Triclinic Zn4SeS3F4 from first principles

Zn4SeS3F4 was derived from ZnSeF (C2) by replacing 75% of the Se by S in an ordered pattern.

How was it computed?
r2SCAN: meta-GGA DFT, gave the structure
HSE06: hybrid DFT, at the r2SCAN geometry
PBEsol: plane-wave DFT, relaxed for itself

Computing times, on virtual CPUs of a shared AMD EPYC server
Method | k-points | One run
r2SCAN | 5×4×4 | 2 min on 1 CPU
PBEsol | 5×4×4 | 2.5 min on 1 CPU
r2SCAN+D3(BJ) | 5×4×4 | 84 s on 1 CPU
HSE06 | 3×3×2 | 94 s on 1 CPU
One run is the wall time to compute the 12-atom cell from scratch, at fixed geometry with those k-points, plus any analysis of its bands, orbitals and charges, which differs between methods.

The formation energy's elemental references include the S8 molecule.

Where are the atoms?
The crystal is triclinic, P1 (No. 1), with a = 5.949 Å, b = 6.259 Å, c = 6.545 Å, α = 88.6°, β = 81.3°, γ = 88.5°. Its sites are F (0.498, 0.388, 0.502), (0.016, 0.904, 0.991), (0.999, 0.348, 0.502), (0.511, 0.847, 0.014); Zn (0.762, 0.006, 0.866), (0.259, 0.502, 0.360), (0.245, 0.008, 0.139), (0.731, 0.500, 0.639); S (0.184, 0.850, 0.461), (0.678, 0.354, 0.969), (0.318, 0.357, 0.035); Se (0.799, 0.866, 0.521).

What does the calculation predict?
Property | r2SCAN | HSE06 | PBEsol
Band gap (eV) | 2.23 | 3.10 | 1.87
Formation energy (eV/atom) | −1.473 | n/a | −1.287
Volume per atom (Å³) | 20.06 | n/a | 20.16
Mean static permittivity | 5.4 | n/a | 5.8
Bulk modulus (GPa) | n/a | n/a | 16
Harmonic-mean electron mass (m_e) | 0.653 | n/a | 0.711

In r2SCAN the gap is indirect; the conduction edge is mainly Se p and S p.

What is known of its stability?
At 0 K, r2SCAN finds no imaginary vibration at the zone centre.